Relaxed structures: TaCo

Films of TaCo with (110) faces were cut to different thicknesses. Each has the bulk's composition, and bare surfaces. Indices refer to the conventional cell of the ordered crystal (Cmcm). On the hexagonal axes of the simpler crystal in which Co and Ta aren't told apart, (110) is of the type {10-10}. The in-plane lattice was held at the bulk's, and all atoms relaxed.

The (110) surface of TaCo (Cmcm), 4.2 Å film, relaxed in r2SCAN:
12
Lattice="8.0788 0 0 0 4.8341 0 0 0 15.9007" pbc="T T F"
Co 2.02 2.467 6.685
Ta 0.505 4.514 6.765
Ta 3.534 4.514 6.765
Ta 6.059 1.418 6.941
Co 6.059 3.862 7.383
Co 0 2.299 7.95
Co 4.039 2.299 7.95
Co 2.02 0.737 8.518
Ta 2.02 3.18 8.96
Ta 4.545 0.085 9.135
Ta 7.574 0.085 9.135
Co 6.059 2.132 9.216

The (110) surface of TaCo (Cmcm), 4.2 Å film, relaxed in PBEsol:
12
Lattice="8.0311 0 0 0 4.8222 0 0 0 15.9007" pbc="T T F"
Co 2.008 2.457 6.681
Ta 0.501 4.496 6.767
Ta 3.514 4.496 6.767
Ta 6.023 1.401 6.941
Co 6.023 3.839 7.39
Co 0 2.294 7.95
Co 4.016 2.294 7.95
Co 2.008 0.748 8.511
Ta 2.008 3.186 8.959
Ta 4.517 0.091 9.134
Ta 7.53 0.091 9.134
Co 6.023 2.131 9.22

The (110) surface of TaCo (Cmcm), 8.5 Å film, relaxed in r2SCAN:
24
Lattice="8.0788 0 0 0 4.8341 0 0 0 20.1426" pbc="T T F"
Co 2.02 2.168 6.585
Ta 0.539 4.688 6.743
Ta 3.5 4.688 6.743
Ta 6.059 1.313 6.985
Co 6.059 3.801 7.391
Co 4.07 2.298 7.873
Co 8.048 2.298 7.873
Co 2.02 1.001 8.68
Ta 2.02 3.414 8.715
Co 6.059 2.257 9.313
Ta 4.574 4.751 9.311
Ta 7.544 4.751 9.311
Ta 0.535 2.147 10.832
Ta 3.505 2.147 10.832
Co 2.02 4.641 10.83
Ta 6.059 3.484 11.428
Co 6.059 1.062 11.463
Co 0.031 4.599 12.27
Co 4.009 4.599 12.27
Co 2.02 3.097 12.751
Ta 2.02 0.751 13.158
Ta 4.579 2.209 13.4
Ta 7.539 2.209 13.4
Co 6.059 4.73 13.557

The (110) surface of TaCo (Cmcm), 8.5 Å film, relaxed in PBEsol:
24
Lattice="8.0311 0 0 0 4.8222 0 0 0 20.1426" pbc="T T F"
Co 2.008 2.109 6.598
Ta 0.533 4.689 6.762
Ta 3.483 4.689 6.762
Ta 6.023 1.298 6.986
Co 6.023 3.782 7.415
Co 4.046 2.287 7.892
Co 8 2.287 7.892
Co 2.008 1.005 8.697
Ta 2.008 3.411 8.714
Co 6.023 2.24 9.316
Ta 4.545 4.736 9.323
Ta 7.502 4.736 9.323
Ta 0.529 2.145 10.82
Ta 3.486 2.145 10.82
Co 2.008 4.641 10.827
Co 6.023 1.054 11.446
Ta 6.023 3.47 11.428
Co 0.031 4.594 12.251
Co 3.985 4.594 12.251
Co 2.008 3.099 12.728
Ta 2.008 0.76 13.157
Ta 4.548 2.192 13.38
Ta 7.498 2.192 13.38
Co 6.023 4.772 13.545

The (110) surface of TaCo (Cmcm), 12.7 Å film, relaxed in r2SCAN:
36
Lattice="8.0788 0 0 0 4.8341 0 0 0 24.3846" pbc="T T F"
Co 2.02 2.15 6.557
Ta 0.525 4.732 6.746
Ta 3.514 4.732 6.746
Ta 6.059 1.334 7.002
Co 6.059 3.827 7.401
Co 4.071 2.314 7.864
Co 8.048 2.314 7.864
Co 2.02 1.018 8.671
Ta 2.02 3.421 8.67
Co 6.059 2.295 9.324
Ta 4.568 4.78 9.346
Ta 7.55 4.78 9.346
Ta 0.506 2.25 10.796
Ta 3.534 2.25 10.796
Co 2.02 4.586 10.77
Co 6.059 1.045 11.496
Ta 6.059 3.426 11.464
Co 0 4.598 12.192
Co 4.039 4.598 12.192
Ta 2.02 0.937 12.921
Co 2.02 3.318 12.889
Ta 4.545 2.112 13.589
Ta 7.573 2.112 13.589
Co 6.059 4.611 13.615
Ta 0.528 4.417 15.038
Ta 3.511 4.417 15.038
Co 2.02 2.068 15.06
Ta 6.059 0.942 15.714
Co 6.059 3.345 15.713
Co 0.031 2.048 16.521
Co 4.008 2.048 16.521
Co 2.02 0.535 16.984
Ta 2.02 3.029 17.383
Ta 4.565 4.465 17.639
Ta 7.554 4.465 17.639
Co 6.059 2.212 17.828

The (110) surface of TaCo (Cmcm), 12.7 Å film, relaxed in PBEsol:
36
Lattice="8.0311 0 0 0 4.8222 0 0 0 24.3846" pbc="T T F"
Co 2.008 2.085 6.581
Ta 0.517 4.717 6.773
Ta 3.498 4.717 6.773
Ta 6.023 1.311 7.004
Co 6.023 3.8 7.439
Co 4.049 2.292 7.895
Co 7.998 2.292 7.895
Co 2.008 1.008 8.702
Ta 2.008 3.406 8.678
Co 6.023 2.261 9.336
Ta 4.538 4.764 9.365
Ta 7.508 4.764 9.365
Ta 0.506 2.245 10.801
Ta 3.51 2.245 10.801
Co 2.008 4.57 10.776
Co 6.023 1.035 11.494
Ta 6.023 3.406 11.464
Co 0 4.587 12.192
Co 4.016 4.587 12.192
Ta 2.008 0.946 12.921
Co 2.008 3.317 12.89
Ta 4.521 2.107 13.584
Ta 7.525 2.107 13.584
Co 6.023 4.605 13.608
Co 2.008 2.092 15.049
Ta 0.523 4.411 15.02
Ta 3.493 4.411 15.02
Ta 6.023 0.946 15.707
Co 6.023 3.344 15.682
Co 0.033 2.06 16.489
Co 3.982 2.06 16.489
Co 2.008 0.552 16.946
Ta 2.008 3.041 17.38
Ta 4.533 4.457 17.611
Ta 7.514 4.457 17.611
Co 6.023 2.267 17.803
